Relaxed structures: MgCd2ZnO4

In MgCd2ZnO4, one Mg atom in 4 (site 1 of 2) was replaced by Al, In or La. All runs used one cell of 32 atoms, in which the atoms and the lattice relaxed.

Al substituting for Mg (site 1 of 2) in MgCd2ZnO4 (Cm), 1 in 4, relaxed in r2SCAN:
32
Lattice="-6.2604 1.6849 -0.0319 -0.0006 6.7374 0.0001 -0.7114 -1.6845 -10.4819" pbc="T T T"
O -3.035 -0.011 -10.384
O -3.047 3.38 -10.395
Mg -4.064 1.679 -9.952
Mg -4.08 5.059 -9.911
Zn -1.17 -0.005 -9.596
Zn -1.182 3.373 -9.585
O -0.982 1.679 -8.557
O -1.009 5.058 -8.539
O -4.581 1.678 -8.016
O -4.624 5.06 -7.956
Zn -5.571 3.342 -7.539
Zn -5.588 6.764 -7.545
Cd -2.594 1.677 -7.094
Cd -2.616 5.057 -7.07
O -2.278 3.361 -5.782
O -2.16 0.003 -5.717
O -6.019 3.221 -5.516
O -6.014 6.887 -5.517
Al -0.569 0.001 -4.94
Mg -0.566 3.367 -4.886
Cd -4.003 3.345 -4.475
Cd -4 6.763 -4.497
O -0.764 -0.004 -3.166
O -3.81 5.066 -3.199
O -3.762 1.671 -3.143
O -0.806 3.378 -2.945
Cd -1.875 1.664 -2.099
Cd -1.923 5.076 -2.127
Cd -5.346 1.675 -1.694
Cd -5.318 5.065 -1.651
O -5.143 3.35 -0.326
O -5.147 6.759 -0.3

Al substituting for Mg (site 1 of 2) in MgCd2ZnO4 (Cm), 1 in 4, relaxed in PBEsol (doubtful: it relaxed to a cell whose proportions differ from the given one's by over 8%):
32
Lattice="-6.2466 1.6849 -0.0322 -0.0013 6.7346 0.0003 -0.7103 -1.684 -10.4519" pbc="T T T"
O -3.021 -0.011 -10.365
O -3.034 3.38 -10.376
Mg -4.049 1.679 -9.932
Mg -4.066 5.057 -9.89
Zn -1.17 -0.005 -9.568
Zn -1.184 3.372 -9.558
O -0.981 1.679 -8.531
O -1.008 5.055 -8.512
O -4.569 1.678 -7.991
O -4.614 5.058 -7.931
Zn -5.555 3.341 -7.515
Zn -5.573 6.762 -7.521
Cd -2.59 1.677 -7.073
Cd -2.614 5.053 -7.049
O -2.277 3.359 -5.768
O -2.162 0.002 -5.705
O -5.997 3.225 -5.499
O -5.991 6.88 -5.499
Al -0.563 0.001 -4.923
Mg -0.558 3.366 -4.869
Cd -3.993 3.342 -4.462
Cd -3.99 6.761 -4.481
O -3.81 5.063 -3.193
O -0.771 -0.006 -3.143
O -3.759 1.671 -3.133
O -0.811 3.377 -2.924
Cd -1.875 1.664 -2.094
Cd -1.926 5.072 -2.123
Cd -5.34 1.675 -1.689
Cd -5.312 5.064 -1.645
O -5.136 3.349 -0.33
O -5.142 6.757 -0.305

In substituting for Mg (site 1 of 2) in MgCd2ZnO4 (Cm), 1 in 4, relaxed in r2SCAN:
32
Lattice="-6.2536 1.7091 0.012 0.0028 6.8466 0.0014 -0.6377 -1.7141 -10.609" pbc="T T T"
O -3 0.004 -10.487
O -2.981 3.414 -10.457
Mg -4.011 1.714 -10.017
Mg -4 5.127 -10.045
Zn -1.111 0.002 -9.695
Zn -1.091 3.416 -9.688
O -0.933 1.706 -8.669
O -0.918 5.135 -8.684
O -4.547 1.71 -8.09
O -4.529 5.131 -8.119
Zn -5.48 3.433 -7.644
Zn -5.47 6.832 -7.644
Cd -2.547 1.737 -7.19
Cd -2.533 5.106 -7.208
O -2.261 -0.006 -5.893
O -2.204 3.426 -5.881
O -5.812 3.48 -5.631
O -5.817 6.787 -5.631
Mg -0.493 3.422 -4.968
In -0.431 0.004 -4.924
Cd -3.848 3.453 -4.496
Cd -3.893 6.806 -4.457
O -3.882 1.715 -3.206
O -3.79 5.121 -3.132
O -0.847 3.413 -3.016
O -0.879 0.01 -2.894
Cd -1.988 1.761 -2.086
Cd -1.915 5.084 -2.035
Cd -5.319 1.717 -1.586
Cd -5.359 5.121 -1.646
O -5.159 3.437 -0.276
O -5.158 6.826 -0.293

In substituting for Mg (site 1 of 2) in MgCd2ZnO4 (Cm), 1 in 4, relaxed in PBEsol (doubtful: it relaxed to a cell whose proportions differ from the given one's by over 8%):
32
Lattice="-6.2452 1.7071 0.0082 0.0025 6.8373 0.0015 -0.643 -1.7118 -10.5769" pbc="T T T"
O -2.99 0.003 -10.463
O -2.973 3.41 -10.438
Mg -4.003 1.711 -9.998
Mg -3.993 5.121 -10.023
Zn -1.117 0.002 -9.667
Zn -1.098 3.412 -9.661
O -0.922 5.128 -8.654
O -0.936 1.704 -8.641
O -4.543 1.708 -8.067
O -4.527 5.124 -8.092
Zn -5.475 3.427 -7.622
Zn -5.465 6.825 -7.622
Cd -2.551 1.737 -7.171
Cd -2.537 5.096 -7.186
O -2.275 -0.006 -5.88
O -2.213 3.42 -5.863
O -5.803 3.473 -5.616
O -5.808 6.78 -5.615
In -0.442 0.004 -4.91
Mg -0.496 3.417 -4.947
Cd -3.853 3.445 -4.483
Cd -3.898 6.8 -4.442
O -3.869 1.713 -3.194
O -3.793 5.113 -3.129
O -0.849 3.41 -2.992
O -0.878 0.009 -2.875
Cd -1.982 1.758 -2.08
Cd -1.92 5.078 -2.036
Cd -5.311 1.714 -1.587
Cd -5.354 5.116 -1.641
O -5.155 3.431 -0.283
O -5.153 6.818 -0.299

La substituting for Mg (site 1 of 2) in MgCd2ZnO4 (Cm), 1 in 4, relaxed in r2SCAN:
32
Lattice="-6.1993 1.7337 0.0891 0.0068 6.9592 -0.0101 -0.4982 -1.7247 -10.6791" pbc="T T T"
O -2.914 0.037 -10.521
O -2.858 3.466 -10.456
Mg -3.844 5.213 -10.103
Mg -3.884 1.77 -10.016
Zn -1 0.033 -9.75
Zn -0.952 3.473 -9.732
O -0.782 5.242 -8.792
O -0.804 1.746 -8.731
O -4.359 5.238 -8.193
O -4.417 1.754 -8.091
Zn -5.274 3.539 -7.65
Zn -5.274 6.936 -7.661
Cd -2.371 5.22 -7.275
Cd -2.406 1.759 -7.232
O -2.022 3.498 -5.993
O -2.147 0.005 -5.939
O -5.496 3.675 -5.665
O -5.557 6.821 -5.671
Mg -0.303 3.498 -5.084
La -6.357 1.79 -4.689
Cd -3.526 3.551 -4.481
Cd -3.663 6.846 -4.432
O -4.087 1.749 -3.305
O -0.917 3.428 -3.147
O -3.776 5.181 -3.093
O -1.058 0.027 -2.627
Cd -2.13 1.851 -2.058
Cd -1.914 5.087 -1.942
Cd -5.383 5.18 -1.636
Cd -5.315 1.747 -1.424
O -5.154 6.892 -0.273
O -5.16 3.527 -0.225

La substituting for Mg (site 1 of 2) in MgCd2ZnO4 (Cm), 1 in 4, relaxed in PBEsol (doubtful: it relaxed to a cell whose proportions differ from the given one's by over 8%):
32
Lattice="-6.1841 1.7319 0.0885 0.0062 6.9495 -0.0054 -0.4992 -1.7293 -10.6385" pbc="T T T"
O -2.896 0.032 -10.491
O -2.843 3.456 -10.424
Mg -3.826 5.203 -10.067
Mg -3.865 1.76 -9.982
Zn -1.001 0.027 -9.716
Zn -0.953 3.463 -9.694
O -0.781 5.229 -8.752
O -0.801 1.737 -8.696
O -4.346 5.224 -8.152
O -4.4 1.744 -8.053
Zn -5.258 3.525 -7.615
Zn -5.258 6.922 -7.623
Cd -2.395 1.75 -7.195
Cd -2.364 5.21 -7.237
O -2.033 3.489 -5.961
O -2.126 -0.002 -5.912
O -5.497 3.655 -5.638
O -5.543 6.808 -5.641
Mg -0.309 3.486 -5.049
La -6.332 1.774 -4.663
Cd -3.539 3.547 -4.463
Cd -3.65 6.837 -4.42
O -4.085 1.741 -3.299
O -0.924 3.425 -3.111
O -3.78 5.176 -3.084
O -1.059 0.027 -2.622
Cd -2.133 1.844 -2.059
Cd -1.919 5.084 -1.941
Cd -5.376 5.179 -1.622
Cd -5.31 1.748 -1.423
O -5.142 6.888 -0.273
O -5.148 3.523 -0.23
